Crystal record: Mo2RhAg (Pmmm)

Mo2RhAg was modelled from Mo2RhNi (Pmmm) by replacing Ni by Ag.

The geometry is from r2SCAN (500 eV cutoff) under symmetry constraints. Values from the hybrid HSE06, PBEsol and the machine-learned potential PET-OMat-S follow a separate relaxation.

Computing times, on virtual CPUs of a shared Intel Xeon server
Method | k-points | One run
r2SCAN | 15×11×8 | 4.8 min on 2 CPUs
PBEsol | 15×11×8 | 3.7 min on 2 CPUs
r2SCAN (second run) | 15×11×8 | 1.7 min on 1 CPU
HSE06 | 12×9×7 | 3 min on 6 CPUs
PET-OMat-S | n/a | 1.1 s on 1 CPU
One run is the wall time to compute the 4-atom cell from scratch, at fixed geometry with those k-points, plus any analysis of its bands, orbitals and charges, which differs between methods.

The Fermi velocity is from interpolated bands, which at times puts it 10 to 20% too low. HSE06 tends to make a metal's bands too wide and its moments too large, so a GGA is often nearer to measurement. The density of states is a broadened average over interpolated bands, and can be 20% or more from the value at the Fermi level itself.

The crystal is orthorhombic (Pmmm). Its primitive cell in extended XYZ format, in Å:
4
Lattice="2.7176 0 0 0 4.1192 0 0 0 5.4505" pbc="T T T"
Ag 1.359 2.06 0
Mo 0 0 1.449
Mo 0 0 4.002
Rh 1.359 2.06 2.725

Property | r2SCAN | HSE06 | PBEsol | PET-OMat-S
Formation energy (eV/atom) | 0.235 | 0.271 | 0.181 | 0.208
Volume per atom (Å³) | 15.25 | 15.07 | 14.95 | 15.57
Bulk modulus (GPa) | n/a | n/a | 237 | 190
Density of states at E_F (states/eV per atom) | 0.77 | 0.64 | 0.78 | n/a
Shear modulus (GPa) | n/a | n/a | 111 | 89
Debye temperature from elasticity (K) | n/a | n/a | 425 | 382
Highest phonon at Γ (cm⁻¹) | 231 | 237 | 234 | 212
Mean Fermi velocity (10⁵ m/s) | 4.0 | 4.7 | 4.0 | n/a

It has no band gap in r2SCAN, and the states at the Fermi level are mainly Mo d. It has none in HSE06 either.

At 0 K, r2SCAN finds no imaginary vibration at the zone centre. In r2SCAN it is unstable against its elements.